Computed properties of Pt6PbSi2 (P-6)

Pt6PbSi2 was modelled from Pt6GeSi2 (P-6; itself made from Pt2Si by substitution) by replacing Ge by Pb.

VASP relaxed the cell in r2SCAN, with PBE PAW potentials (Si, Pt, Pb_d), a 500 eV cutoff, Gaussian smearing of 0.1 eV. A copy was also relaxed with the machine-learned potential PET-OMat-S.

Computing times, on virtual CPUs of a shared server
Method | k-points | One run
r2SCAN (VASP) | 6×6×10 | not given
r2SCAN (GPAW) | 6×6×10 | 2.5 min on 8 CPUs
SCAN (VASP) | 6×6×10 | not given
PET-OMat-S | n/a | under 1 s on 1 CPU
One run is the wall time to compute the 9-atom cell from scratch, at fixed geometry with those k-points, plus any analysis of its bands, orbitals and charges, which differs between methods.

A machine-learned potential finds that this structure, once disturbed, distorts and gains at least 24 meV per atom. The density of states is a broadened average over interpolated bands, and can be 20% or more from the value at the Fermi level itself.

The crystal is hexagonal (P-6). Its primitive cell in POSCAR format:
Pt6PbSi2
1.0
3.398 -5.8856 0
3.398 5.8856 0
0 0 3.6019
Si Pb Pt
2 1 6
Direct
0.3333 0.6667 0
0 0 0.5
0.6667 0.3333 0
0.5662 0.9469 0.5
0.3807 0.4338 0.5
0.0531 0.6193 0.5
0.0203 0.2574 0
0.7426 0.7629 0
0.2371 0.9797 0

Formation energy (eV/atom): r2SCAN gives −0.429, PET-OMat-S gives −0.396
Volume per atom (Å³): r2SCAN gives 16.01, PET-OMat-S gives 16.38
Density of states at E_F (states/eV per atom): r2SCAN gives 0.19

It has no band gap in r2SCAN, and the states at the Fermi level are mainly Pt d.

At 0 K, PET-OMat-S finds it unstable against strain.